Relaxed structures: PtSbSe

Films of PtSbSe were cut with (010), (100) or (110) faces. Each has the bulk's composition, and bare surfaces. Indices refer to the conventional cell of the ordered crystal (Pmn21). The in-plane lattice was held at the bulk's, and all atoms relaxed.

PtSbSe (Pmn21), relaxed in r2SCAN+D3(BJ):
{"group": "Pmn2_1", "cell": {"a": 4.055, "b": 5.207, "c": 6.328}, "sites": [["Pt", "2a", 0, 0.2474, 0.0002], ["Sb", "2a", 0, 0.039, 0.3773], ["Se", "2a", 0, 0.4554, 0.6271]]}

The (010) surface of PtSbSe (Pmn21), 10.3 Å film, relaxed in r2SCAN+D3(BJ):
12
Lattice="6.3274 0 0 0 4.055 0 0 0 22.9751" pbc="T T F"
Sb 4.073 0 6.598
Pt 6.243 0 8.01
Se 2.38 0 8.598
Se 5.515 2.028 9.095
Pt 3.123 2.028 10.216
Sb 0.755 2.028 11.298
Sb 3.918 0 11.677
Pt 6.286 0 12.759
Se 2.352 0 13.88
Se 5.544 2.028 14.377
Pt 3.079 2.028 14.965
Sb 0.909 2.028 16.377

The (100) surface of PtSbSe (Pmn21), 10.2 Å film, relaxed in r2SCAN:
15
Lattice="5.237 0 0 0 6.3571 0 0 0 21.125" pbc="T T F"
Sb 0.255 0.882 6.489
Se 2.296 5.536 6.629
Pt 1.388 3.189 6.898
Se 2.916 2.298 8.599
Sb 4.956 3.966 8.568
Pt 3.946 6.355 8.553
Sb 0.211 0.763 10.562
Pt 1.286 3.159 10.562
Se 2.337 5.516 10.562
Se 2.916 2.298 12.526
Sb 4.956 3.966 12.557
Pt 3.946 6.355 12.572
Pt 1.388 3.189 14.227
Se 2.296 5.536 14.496
Sb 0.255 0.882 14.636

The (100) surface of PtSbSe (Pmn21), 10.2 Å film, relaxed in PBEsol:
15
Lattice="5.1744 0 0 0 6.3058 0 0 0 21.125" pbc="T T F"
Sb 0.23 0.882 6.5
Se 2.288 5.495 6.626
Pt 1.388 3.179 6.882
Se 2.852 2.272 8.605
Sb 4.908 3.931 8.584
Pt 3.872 6.298 8.564
Sb 0.199 0.756 10.562
Pt 1.31 3.125 10.562
Se 2.342 5.462 10.562
Se 2.852 2.272 12.52
Sb 4.908 3.931 12.541
Pt 3.872 6.298 12.561
Pt 1.388 3.179 14.243
Se 2.288 5.495 14.499
Sb 0.23 0.882 14.625

The (100) surface of PtSbSe (Pmn21), 10.2 Å film, relaxed in r2SCAN+D3(BJ):
15
Lattice="5.2073 0 0 0 6.3274 0 0 0 21.125" pbc="T T F"
Sb 0.243 0.877 6.489
Se 2.288 5.513 6.63
Pt 1.38 3.176 6.893
Se 2.895 2.288 8.607
Sb 4.932 3.945 8.575
Pt 3.92 6.324 8.56
Sb 0.211 0.758 10.562
Pt 1.288 3.142 10.562
Se 2.331 5.489 10.562
Se 2.895 2.288 12.518
Sb 4.932 3.945 12.55
Pt 3.92 6.324 12.565
Pt 1.38 3.176 14.232
Se 2.288 5.513 14.495
Sb 0.243 0.877 14.636

The (110) surface of PtSbSe (Pmn21), 9.6 Å film, relaxed in r2SCAN:
18
Lattice="6.3571 0 0 0 6.6371 0 0 0 20.7576" pbc="T T F"
Sb 4.016 4.063 6.415
Se 5.52 0.765 6.596
Pt 3.242 1.665 7.288
Pt 6.278 4.984 7.329
Sb 0.778 2.559 7.749
Se 2.385 5.797 7.725
Sb 3.958 1.732 9.773
Se 5.515 5.067 9.828
Pt 0.006 2.58 10.338
Pt 3.185 5.942 10.419
Se 2.336 3.455 10.93
Sb 0.779 0.153 10.984
Se 5.563 2.725 13.033
Sb 3.957 5.963 13.009
Pt 3.1 3.538 13.429
Pt 0.063 0.219 13.469
Se 2.342 1.12 14.162
Sb 0.838 4.458 14.343

The (110) surface of PtSbSe (Pmn21), 9.6 Å film, relaxed in PBEsol:
18
Lattice="6.3058 0 0 0 6.5786 0 0 0 20.7576" pbc="T T F"
Sb 3.995 4.06 6.444
Se 5.475 0.783 6.614
Pt 3.22 1.67 7.301
Pt 6.239 5.021 7.37
Sb 0.784 2.581 7.783
Se 2.362 5.798 7.757
Sb 3.92 1.714 9.781
Se 5.452 4.998 9.805
Pt 6.301 2.582 10.366
Pt 3.148 5.865 10.391
Sb 0.767 0.154 10.976
Se 2.299 3.449 10.953
Se 5.515 2.648 13
Sb 3.937 5.865 12.974
Pt 3.087 3.426 13.388
Pt 0.067 0.198 13.457
Se 2.322 1.085 14.143
Sb 0.842 4.386 14.314

The (110) surface of PtSbSe (Pmn21), 9.6 Å film, relaxed in r2SCAN+D3(BJ):
18
Lattice="6.3274 0 0 0 6.5999 0 0 0 20.7576" pbc="T T F"
Sb 3.993 4.044 6.416
Se 5.499 0.759 6.595
Pt 3.226 1.652 7.292
Pt 6.251 4.963 7.333
Se 2.374 5.764 7.739
Sb 0.776 2.544 7.758
Sb 3.937 1.724 9.773
Se 5.488 5.036 9.825
Pt 0.005 2.569 10.341
Pt 3.168 5.904 10.417
Se 2.324 3.438 10.932
Sb 0.773 0.15 10.985
Se 5.537 2.71 13.018
Sb 3.94 5.93 13
Pt 3.087 3.511 13.424
Pt 0.063 0.222 13.465
Se 2.335 1.115 14.162
Sb 0.83 4.43 14.342
